Relaxed structures: Pt7Ni

In Pt7Ni, every Ni atom was replaced by Cu, Ag or Au. Each began in the structure of Pt7Ni, and the atoms and the lattice relaxed within its symmetry.

Pt7Ni (Fm-3m), spin-polarized, relaxed in AM05 (VASP):
{"group": "Fm-3m", "cell": {"a": 7.73}, "sites": [["Ni", "4a", 0, 0, 0], ["Pt", "4b", 0, 0, 0.5], ["Pt", "24d", 0, 0.25, 0.25]]}

Pt7Ni (Fm-3m), spin-polarized, relaxed in N12 (VASP):
{"group": "Fm-3m", "cell": {"a": 7.77}, "sites": [["Ni", "4a", 0, 0, 0], ["Pt", "4b", 0, 0, 0.5], ["Pt", "24d", 0, 0.25, 0.25]]}

Pt7Cu (Fm-3m), relaxed in AM05 (VASP):
{"group": "Fm-3m", "cell": {"a": 7.742}, "sites": [["Cu", "4a", 0, 0, 0], ["Pt", "4b", 0, 0, 0.5], ["Pt", "24d", 0, 0.25, 0.25]]}

Pt7Ag (Fm-3m), relaxed in AM05 (VASP):
{"group": "Fm-3m", "cell": {"a": 7.832}, "sites": [["Ag", "4a", 0, 0, 0], ["Pt", "4b", 0, 0, 0.5], ["Pt", "24d", 0, 0.25, 0.25]]}

Pt7Ag (Fm-3m), relaxed in N12 (VASP):
{"group": "Fm-3m", "cell": {"a": 7.878}, "sites": [["Ag", "4a", 0, 0, 0], ["Pt", "4b", 0, 0, 0.5], ["Pt", "24d", 0, 0.25, 0.25]]}

Pt7Au (Fm-3m), relaxed in AM05 (VASP):
{"group": "Fm-3m", "cell": {"a": 7.85}, "sites": [["Au", "4a", 0, 0, 0], ["Pt", "4b", 0, 0, 0.5], ["Pt", "24d", 0, 0.25, 0.25]]}

Pt7Au (Fm-3m), relaxed in N12 (VASP):
{"group": "Fm-3m", "cell": {"a": 7.897}, "sites": [["Au", "4a", 0, 0, 0], ["Pt", "4b", 0, 0, 0.5], ["Pt", "24d", 0, 0.25, 0.25]]}

Pt7Au (Fm-3m), relaxed in HSE06 (our DFT code):
{"group": "Fm-3m", "cell": {"a": 7.897}, "sites": [["Au", "4a", 0, 0, 0], ["Pt", "4b", 0, 0, 0.5], ["Pt", "24d", 0, 0.25, 0.25]]}

Pt7Ag (Fm-3m), held on the lattice of Pt7Ni, relaxed in r2SCAN (our DFT code):
{"group": "Fm-3m", "cell": {"a": 7.805}, "sites": [["Ag", "4a", 0, 0, 0], ["Pt", "4b", 0, 0, 0.5], ["Pt", "24d", 0, 0.25, 0.25]]}

Pt7Ag (Fm-3m), held on the lattice of Pt7Ni, relaxed in PBEsol (our DFT code):
{"group": "Fm-3m", "cell": {"a": 7.753}, "sites": [["Ag", "4a", 0, 0, 0], ["Pt", "4b", 0, 0, 0.5], ["Pt", "24d", 0, 0.25, 0.25]]}

Pt7Ag (Fm-3m), held on the lattice of Pt7Ni, relaxed in AM05 (VASP):
{"group": "Fm-3m", "cell": {"a": 7.73}, "sites": [["Ag", "4a", 0, 0, 0], ["Pt", "4b", 0, 0, 0.5], ["Pt", "24d", 0, 0.25, 0.25]]}

Pt7Ag (Fm-3m), held on the lattice of Pt7Ni, relaxed in N12 (VASP):
{"group": "Fm-3m", "cell": {"a": 7.77}, "sites": [["Ag", "4a", 0, 0, 0], ["Pt", "4b", 0, 0, 0.5], ["Pt", "24d", 0, 0.25, 0.25]]}

Pt7Ag (Fm-3m), held on the lattice of Pt7Ni, relaxed in HSE06 (our DFT code):
{"group": "Fm-3m", "cell": {"a": 7.795}, "sites": [["Ag", "4a", 0, 0, 0], ["Pt", "4b", 0, 0, 0.5], ["Pt", "24d", 0, 0.25, 0.25]]}
